Relaxed structures: TaNb3AsP3

The amount of S in TaNb3AsP3 was varied, by putting it in place of one P atom (next to 6 Nb) in cells of 32 and 16 atoms. In each cell the atoms and the lattice relaxed.

TaNb3AsP3 (Pmm2), relaxed in PBE:
{"group": "Pmm2", "cell": {"a": 3.368, "b": 3.379, "c": 11.526}, "sites": [["As", "1a", 0, 0, 0.0829], ["Nb", "1b", 0, 0.5, 0.257], ["Nb", "1c", 0.5, 0, 0.7476], ["Nb", "1d", 0.5, 0.5, 0.9932], ["P", "1b", 0, 0.5, 0.8288], ["P", "1c", 0.5, 0, 0.3366], ["P", "1d", 0.5, 0.5, 0.5825], ["Ta", "1a", 0, 0, 0.5018]]}

S substituting for P (next to 6 Nb) in TaNb3AsP3 (Pmm2), 8.33% S, relaxed in PBE:
{"group": "Fmm2", "cell": {"a": 6.762, "b": 13.441, "c": 23.054}, "sites": [["As", "8b", 0.25, 0.25, 0.2915], ["As", "8d", 0.2499, 0, 0.7917], ["Nb", "4a", 0, 0, 0.3788], ["Nb", "4a", 0, 0, 0.8788], ["Nb", "8c", 0, 0.125, 0.2465], ["Nb", "8c", 0, 0.1251, 0.7464], ["Nb", "8c", 0, 0.25, 0.3787], ["Nb", "16e", 0.2498, 0.1252, 0.6237], ["P", "4a", 0, 0, 0.1643], ["P", "8c", 0, 0.1252, 0.0413], ["P", "8c", 0, 0.1252, 0.5409], ["P", "8c", 0, 0.2496, 0.1642], ["P", "16e", 0.2499, 0.125, 0.9184], ["S", "4a", 0, 0, 0.6643], ["Ta", "8b", 0.25, 0.25, 0.0009], ["Ta", "8d", 0.25, 0, 0.001]]}

S substituting for P (next to 6 Nb) in TaNb3AsP3 (Pmm2), 8.33% S, relaxed in r2SCAN:
{"group": "Fmm2", "cell": {"a": 6.743, "b": 13.403, "c": 23.056}, "sites": [["As", "8b", 0.25, 0.25, 0.2083], ["As", "8d", 0.2498, 0, 0.7082], ["Nb", "4a", 0, 0, 0.1213], ["Nb", "4a", 0, 0, 0.6213], ["Nb", "8c", 0, 0.125, 0.2534], ["Nb", "8c", 0, 0.1253, 0.7535], ["Nb", "8c", 0, 0.2499, 0.1214], ["Nb", "16e", 0.2498, 0.1253, 0.3765], ["P", "4a", 0, 0, 0.3357], ["P", "8c", 0, 0.1252, 0.9591], ["P", "8c", 0, 0.1252, 0.4589], ["P", "8c", 0, 0.2497, 0.3357], ["P", "16e", 0.2499, 0.125, 0.5814], ["S", "4a", 0, 0, 0.8356], ["Ta", "8b", 0.25, 0.25, 0.4992], ["Ta", "8d", 0.25, 0, 0.9991]]}

S substituting for P (next to 6 Nb) in TaNb3AsP3 (Pmm2), 16.7% S, relaxed in PBE:
16
Lattice="-3.3572 3.3803 0 -3.3572 -3.3803 0 -3.3572 0 11.522" pbc="T T T"
As -6.714 0.001 0.962
As -3.357 -0.001 0.962
Nb -3.357 -1.69 2.97
Nb -3.357 1.69 2.976
P -5.036 0 3.883
P -1.679 0 3.883
Ta -6.714 0.004 5.786
Ta -3.357 -0.004 5.786
P -5.04 -1.69 6.705
P -5.032 1.69 6.705
Nb -8.393 0 8.611
Nb -5.036 0 8.611
P -6.714 -1.69 9.544
S -6.714 1.69 9.542
Nb -5.037 -1.69 11.433
Nb -5.035 1.69 11.433

S substituting for P (next to 6 Nb) in TaNb3AsP3 (Pmm2), 16.7% S, relaxed in r2SCAN:
16
Lattice="-3.3481 3.3712 0 -3.3481 -3.3712 0 -3.3481 0 11.5196" pbc="T T T"
As -6.696 0 0.964
As -3.348 0 0.964
Nb -3.348 -1.686 2.967
Nb -3.348 1.686 2.974
P -5.022 0 3.887
P -1.674 0 3.887
Ta -6.696 0.004 5.782
Ta -3.348 -0.004 5.782
P -5.025 -1.686 6.701
P -5.019 1.686 6.701
Nb -8.37 0 8.604
Nb -5.022 0 8.604
P -6.696 -1.686 9.544
S -6.696 1.686 9.541
Nb -5.027 -1.686 11.435
Nb -5.017 1.686 11.435
